Relaxed structures: Pt5In

In Pt5In, a fraction x of the In atoms was replaced by Ga. Every composition used one cell of 12 atoms with 2 of these sites, and the atoms and the lattice relaxed.

Pt5In (P2/m), relaxed in r2SCAN (our DFT code):
{"group": "P2/m", "cell": {"a": 4.027, "b": 3.96, "c": 6.309, "beta": 108.55}, "sites": [["In", "1e", 0.5, 0.5, 0], ["Pt", "1a", 0, 0, 0], ["Pt", "2m", 0.3297, 0, 0.6591], ["Pt", "2n", 0.1643, 0.5, 0.3292]]}

Pt5In (P2/m), relaxed in PBEsol (our DFT code):
{"group": "P2/m", "cell": {"a": 3.998, "b": 3.945, "c": 6.274, "beta": 108.56}, "sites": [["In", "1e", 0.5, 0.5, 0], ["Pt", "1a", 0, 0, 0], ["Pt", "2m", 0.3298, 0, 0.6594], ["Pt", "2n", 0.1652, 0.5, 0.3308]]}

Pt5In (P2/m), relaxed in OFR2 (VASP):
{"group": "P2/m", "cell": {"a": 4.008, "b": 3.95, "c": 6.284, "beta": 108.55}, "sites": [["In", "1e", 0.5, 0.5, 0], ["Pt", "1a", 0, 0, 0], ["Pt", "2m", 0.3297, 0, 0.6593], ["Pt", "2n", 0.1648, 0.5, 0.33]]}

Pt10InGa (C2/m), relaxed in PBEsol (our DFT code):
{"group": "C2/m", "cell": {"a": 7.94, "b": 7.875, "c": 6.179, "beta": 108.67}, "sites": [["Ga", "2a", 0, 0, 0], ["In", "2b", 0, 0.5, 0], ["Pt", "4e", 0.25, 0.25, 0], ["Pt", "4i", 0.1636, 0, 0.6773], ["Pt", "4i", 0.1725, 0.5, 0.6713], ["Pt", "8j", 0.0845, 0.2482, 0.3369]]}

Pt10InGa (C2/m), relaxed in OFR2 (VASP):
{"group": "C2/m", "cell": {"a": 7.954, "b": 7.892, "c": 6.184, "beta": 108.68}, "sites": [["Ga", "2a", 0, 0, 0], ["In", "2b", 0, 0.5, 0], ["Pt", "4e", 0.25, 0.25, 0], ["Pt", "4i", 0.1633, 0, 0.6785], ["Pt", "4i", 0.1731, 0.5, 0.672], ["Pt", "8j", 0.0845, 0.2484, 0.3369]]}

Pt10InGa (C2/m), relaxed in HSE06 (our DFT code):
{"group": "C2/m", "cell": {"a": 8.017, "b": 7.853, "c": 6.195, "beta": 108.85}, "sites": [["Ga", "2a", 0, 0, 0], ["In", "2b", 0, 0.5, 0], ["Pt", "4e", 0.25, 0.25, 0], ["Pt", "4i", 0.1643, 0, 0.6794], ["Pt", "4i", 0.1729, 0.5, 0.6738], ["Pt", "8j", 0.0846, 0.2479, 0.3372]]}

Pt5Ga (P2/m), relaxed in r2SCAN (our DFT code):
{"group": "P2/m", "cell": {"a": 3.955, "b": 3.936, "c": 6.135, "beta": 108.76}, "sites": [["Ga", "1e", 0.5, 0.5, 0], ["Pt", "1a", 0, 0, 0], ["Pt", "2m", 0.334, 0, 0.6676], ["Pt", "2n", 0.1593, 0.5, 0.3196]]}

Pt5Ga (P2/m), relaxed in PBEsol (our DFT code):
{"group": "P2/m", "cell": {"a": 3.933, "b": 3.913, "c": 6.112, "beta": 108.73}, "sites": [["Ga", "1e", 0.5, 0.5, 0], ["Pt", "1a", 0, 0, 0], ["Pt", "2m", 0.3338, 0, 0.6673], ["Pt", "2n", 0.1603, 0.5, 0.3214]]}

Pt5Ga (P2/m), relaxed in OFR2 (VASP):
{"group": "P2/m", "cell": {"a": 3.938, "b": 3.921, "c": 6.116, "beta": 108.74}, "sites": [["Ga", "1e", 0.5, 0.5, 0], ["Pt", "1a", 0, 0, 0], ["Pt", "2m", 0.3339, 0, 0.6675], ["Pt", "2n", 0.1597, 0.5, 0.3204]]}

Pt5Ga (P2/m), relaxed in HSE06 (our DFT code):
{"group": "P2/m", "cell": {"a": 3.965, "b": 3.907, "c": 6.122, "beta": 108.87}, "sites": [["Ga", "1e", 0.5, 0.5, 0], ["Pt", "1a", 0, 0, 0], ["Pt", "2m", 0.3339, 0, 0.6677], ["Pt", "2n", 0.1594, 0.5, 0.3193]]}
